Orthorhombic Co4NiPt from first principles

Co4NiPt was derived from Co2Pt (Pnma) by making a 2 + 2 superlattice of Pt and Ni (100) planes ({110} on the underlying cubic axes).

How was it computed?
Structure relaxed by PBEsol in the program VASP. Also run on that structure: r2SCAN (VASP). Relaxed separately: the machine-learned potential SevenNet-0.

Computing times, on virtual CPUs of a shared Intel Xeon server
Method | k-points | One run
PBEsol (VASP) | 9×7×4 | not given
r2SCAN (VASP) | 9×7×4 | not given
SevenNet-0 | n/a | under 1 s on 1 CPU
PBEsol+DMFT (w2dynamics) | 10×8×6 | 24 min on 16 CPUs
One run is the wall time to compute the 12-atom cell from scratch, at fixed geometry with those k-points, plus any analysis of its bands, orbitals and charges, which differs between methods. DMFT's k-points and times are for primitive cells, which can have fewer atoms, and one run covers its bands and all the iterations of its loop.

The density of states is a broadened average over interpolated bands, and can be 20% or more from the value at the Fermi level itself. The spins were started parallel, and another order may lie lower. The k-mesh alone can make changes of about 3% in the density of states, so its trend here is hardly resolved.

Where are the atoms?
The crystal is orthorhombic (Pmn21). Its primitive cell in extended XYZ format, in Å:
12
Lattice="-3.5532 0 0 0 0 -5.0398 0 -7.5447 0" pbc="T T T"
Co -2.665 -1.945 -1.853
Co -0.888 -5.629 -3.082
Co -0.888 -5.718 -0.667
Co -2.665 -1.857 -4.478
Co -2.665 -4.397 -1.896
Co -0.888 -3.149 -3.08
Co -0.888 -0.624 -0.624
Co -2.665 -6.922 -4.48
Ni -2.665 -6.883 -1.856
Ni -0.888 -3.11 -0.664
Pt -0.888 -0.63 -3.145
Pt -2.665 -4.403 -4.415

What does the calculation predict?
Formation energy (eV/atom): PBEsol gives −0.027, SevenNet-0 gives −0.024
Spin moment per atom (μB): PBEsol gives 1.27, r2SCAN gives 1.42
Volume per atom (Å³): PBEsol gives 11.26, SevenNet-0 gives 11.71
Bulk modulus (GPa): SevenNet-0 gives 200
Density of states within 0.4 eV of E_F (states/eV per atom): PBEsol gives 1.11, r2SCAN gives 0.85

It has no band gap in PBEsol, and the states at the Fermi level are mainly Co d. Dynamical mean-field theory (PBEsol+DMFT in w2dynamics; U = 7.3 eV and J = 0.88 eV on Co d; U = 8.5 eV and J = 0.93 eV on Ni d) describes the paramagnet at 600 K. Such results depend on U and J. The paramagnet is a Fermi liquid. It has a mass enhancement of 2.4 and unscreened d moments of up to 0.9 μB.

What is known of its stability?
At 0 K, SevenNet-0 finds no imaginary vibration in a supercell of 48 atoms.